Relaxed structures: C4H12I4N2

Hydrostatic pressure was applied to C4H12I4N2. The atoms and the lattice relaxed at each pressure.

C4H12I4N2 (P-1), relaxed in HSE06:
{"group": "P-1", "cell": {"a": 6.507, "b": 7.69, "c": 8.554, "alpha": 67.2, "beta": 69.25, "gamma": 68.41}, "sites": [["C", "2i", 0.38, 0.4641, 0.1827], ["C", "2i", 0.3887, 0.666, 0.8774], ["H", "2i", 0.1857, 0.7463, 0.0982], ["H", "2i", 0.2418, 0.4106, 0.1908], ["H", "2i", 0.2523, 0.6165, 0.8762], ["H", "2i", 0.3627, 0.4723, 0.3113], ["H", "2i", 0.3746, 0.8161, 0.7928], ["H", "2i", 0.4599, 0.7309, 0.0663], ["I", "2i", 0.2224, 0.9315, 0.4109], ["I", "2i", 0.2484, 0.2268, 0.8227], ["N", "2i", 0.3509, 0.6654, 0.0592]]}

C4H12I4N2 (P-1), relaxed in PBEsol:
{"group": "P-1", "cell": {"a": 6.396, "b": 7.476, "c": 8.161, "alpha": 65.47, "beta": 68.37, "gamma": 69.38}, "sites": [["C", "2i", 0.3817, 0.463, 0.1958], ["C", "2i", 0.3889, 0.671, 0.8691], ["H", "2i", 0.1915, 0.7575, 0.1014], ["H", "2i", 0.2343, 0.4071, 0.2125], ["H", "2i", 0.2433, 0.6189, 0.8764], ["H", "2i", 0.3691, 0.471, 0.3311], ["H", "2i", 0.3774, 0.8279, 0.7731], ["H", "2i", 0.4777, 0.7386, 0.0592], ["I", "2i", 0.2309, 0.9282, 0.4084], ["I", "2i", 0.2398, 0.2305, 0.8144], ["N", "2i", 0.3581, 0.6711, 0.0586]]}

C4H12I4N2 (P-1), at 1.5 GPa, relaxed in HSE06:
{"group": "P-1", "cell": {"a": 6.456, "b": 7.349, "c": 7.978, "alpha": 99.66, "beta": 113.63, "gamma": 110.24}, "sites": [["C", "2i", 0.2575, 0.3265, 0.8639], ["C", "2i", 0.4111, 0.4657, 0.7948], ["H", "2i", 0.1286, 0.3798, 0.885], ["H", "2i", 0.1463, 0.1687, 0.7588], ["H", "2i", 0.2845, 0.4754, 0.6605], ["H", "2i", 0.3114, 0.2319, 0.0993], ["H", "2i", 0.4618, 0.7434, 0.9576], ["H", "2i", 0.465, 0.5893, 0.233], ["I", "2i", 0.032, 0.7549, 0.8029], ["I", "2i", 0.3607, 0.9233, 0.5886], ["N", "2i", 0.4245, 0.3229, 0.0543]]}

C4H12I4N2 (P-1), at 1.5 GPa, relaxed in PBEsol:
{"group": "P-1", "cell": {"a": 6.326, "b": 7.181, "c": 7.821, "alpha": 100.89, "beta": 113.57, "gamma": 109.51}, "sites": [["C", "2i", 0.2523, 0.3223, 0.8601], ["C", "2i", 0.4071, 0.462, 0.7893], ["H", "2i", 0.1202, 0.3793, 0.8831], ["H", "2i", 0.1361, 0.1577, 0.7499], ["H", "2i", 0.2765, 0.4706, 0.6498], ["H", "2i", 0.3085, 0.2265, 0.1011], ["H", "2i", 0.4575, 0.7496, 0.9589], ["H", "2i", 0.466, 0.5971, 0.2404], ["I", "2i", 0.0272, 0.7532, 0.8014], ["I", "2i", 0.3579, 0.9188, 0.5908], ["N", "2i", 0.4244, 0.3201, 0.0545]]}

C4H12I4N2 (P-1), at 1.5 GPa, relaxed in r2SCAN:
{"group": "P-1", "cell": {"a": 6.45, "b": 7.274, "c": 7.945, "alpha": 100.03, "beta": 113.9, "gamma": 110.03}, "sites": [["C", "2i", 0.2542, 0.3244, 0.8614], ["C", "2i", 0.4076, 0.4643, 0.7921], ["H", "2i", 0.1272, 0.3795, 0.8848], ["H", "2i", 0.1411, 0.1645, 0.7546], ["H", "2i", 0.281, 0.4746, 0.6569], ["H", "2i", 0.3132, 0.2278, 0.0984], ["H", "2i", 0.4614, 0.7465, 0.9606], ["H", "2i", 0.4681, 0.5915, 0.2353], ["I", "2i", 0.0251, 0.7517, 0.8011], ["I", "2i", 0.3592, 0.921, 0.5898], ["N", "2i", 0.4252, 0.3203, 0.0533]]}

C4H12I4N2 (P-1), at 3 GPa, relaxed in HSE06:
{"group": "P-1", "cell": {"a": 6.364, "b": 7.158, "c": 7.733, "alpha": 101.05, "beta": 113.46, "gamma": 109.6}, "sites": [["C", "2i", 0.2523, 0.3241, 0.8589], ["C", "2i", 0.4039, 0.4666, 0.7878], ["H", "2i", 0.1268, 0.3815, 0.8884], ["H", "2i", 0.1348, 0.1621, 0.7462], ["H", "2i", 0.2741, 0.4785, 0.652], ["H", "2i", 0.3143, 0.222, 0.0966], ["H", "2i", 0.4622, 0.7516, 0.9691], ["H", "2i", 0.4739, 0.5915, 0.2467], ["I", "2i", 0.0216, 0.7509, 0.7997], ["I", "2i", 0.3603, 0.9199, 0.5898], ["N", "2i", 0.4256, 0.3172, 0.0507]]}

C4H12I4N2 (P-1), at 3 GPa, relaxed in PBEsol:
{"group": "P-1", "cell": {"a": 6.23, "b": 7.013, "c": 7.593, "alpha": 116.38, "beta": 97.01, "gamma": 108.96}, "sites": [["C", "2i", 0.3827, 0.3223, 0.7846], ["C", "2i", 0.3913, 0.4634, 0.1438], ["H", "2i", 0.2123, 0.1191, 0.9022], ["H", "2i", 0.2212, 0.3486, 0.749], ["H", "2i", 0.2312, 0.4936, 0.1132], ["H", "2i", 0.3755, 0.1712, 0.6442], ["H", "2i", 0.3858, 0.4112, 0.2605], ["H", "2i", 0.488, 0.787, 0.0299], ["I", "2i", 0.2194, 0.9503, 0.2023], ["I", "2i", 0.2334, 0.6769, 0.5924], ["N", "2i", 0.374, 0.264, 0.9492]]}

C4H12I4N2 (P-1), at 3 GPa, relaxed in r2SCAN:
{"group": "P-1", "cell": {"a": 6.352, "b": 7.106, "c": 7.745, "alpha": 101.23, "beta": 113.72, "gamma": 109.29}, "sites": [["C", "2i", 0.2499, 0.3227, 0.8577], ["C", "2i", 0.4015, 0.4657, 0.7868], ["H", "2i", 0.1255, 0.3815, 0.8886], ["H", "2i", 0.1315, 0.1597, 0.7448], ["H", "2i", 0.272, 0.4784, 0.6509], ["H", "2i", 0.3163, 0.219, 0.096], ["H", "2i", 0.461, 0.7538, 0.9711], ["H", "2i", 0.4757, 0.593, 0.2471], ["I", "2i", 0.0154, 0.7489, 0.7977], ["I", "2i", 0.3586, 0.9178, 0.5904], ["N", "2i", 0.4265, 0.3152, 0.05]]}

C4H12I4N2 (P-1), at 6 GPa, relaxed in HSE06:
{"group": "P-1", "cell": {"a": 6.109, "b": 6.925, "c": 7.413, "alpha": 115.57, "beta": 94.58, "gamma": 110.12}, "sites": [["C", "2i", 0.379, 0.458, 0.1441], ["C", "2i", 0.3961, 0.3228, 0.7857], ["H", "2i", 0.2167, 0.4821, 0.1097], ["H", "2i", 0.2197, 0.1164, 0.9079], ["H", "2i", 0.2331, 0.3437, 0.7469], ["H", "2i", 0.3676, 0.4042, 0.2614], ["H", "2i", 0.4, 0.1766, 0.6501], ["H", "2i", 0.4816, 0.7808, 0.0208], ["I", "2i", 0.2135, 0.951, 0.2122], ["I", "2i", 0.2299, 0.6765, 0.5978], ["N", "2i", 0.3782, 0.2635, 0.9537]]}

C4H12I4N2 (P-1), at 6 GPa, relaxed in PBEsol:
{"group": "P-1", "cell": {"a": 5.984, "b": 6.824, "c": 7.258, "alpha": 114.99, "beta": 95.05, "gamma": 109.52}, "sites": [["C", "2i", 0.3779, 0.4582, 0.1479], ["C", "2i", 0.3943, 0.3224, 0.7828], ["H", "2i", 0.2098, 0.4839, 0.1122], ["H", "2i", 0.2164, 0.1117, 0.9097], ["H", "2i", 0.226, 0.3459, 0.7434], ["H", "2i", 0.3668, 0.4031, 0.2697], ["H", "2i", 0.3961, 0.1725, 0.6427], ["H", "2i", 0.474, 0.7821, 0.0177], ["I", "2i", 0.2113, 0.9501, 0.213], ["I", "2i", 0.2328, 0.6841, 0.601], ["N", "2i", 0.3786, 0.2628, 0.9553]]}

C4H12I4N2 (P-1), at 6 GPa, relaxed in r2SCAN:
{"group": "P-1", "cell": {"a": 6.085, "b": 6.909, "c": 7.396, "alpha": 115.47, "beta": 93.13, "gamma": 110.65}, "sites": [["C", "2i", 0.3719, 0.4553, 0.144], ["C", "2i", 0.4045, 0.323, 0.786], ["H", "2i", 0.2085, 0.4758, 0.1068], ["H", "2i", 0.2246, 0.1124, 0.9097], ["H", "2i", 0.241, 0.3417, 0.7463], ["H", "2i", 0.3564, 0.4004, 0.2611], ["H", "2i", 0.4141, 0.178, 0.6528], ["H", "2i", 0.4763, 0.7774, 0.0165], ["I", "2i", 0.2077, 0.952, 0.2186], ["I", "2i", 0.2325, 0.6772, 0.6027], ["N", "2i", 0.3811, 0.2624, 0.9554]]}
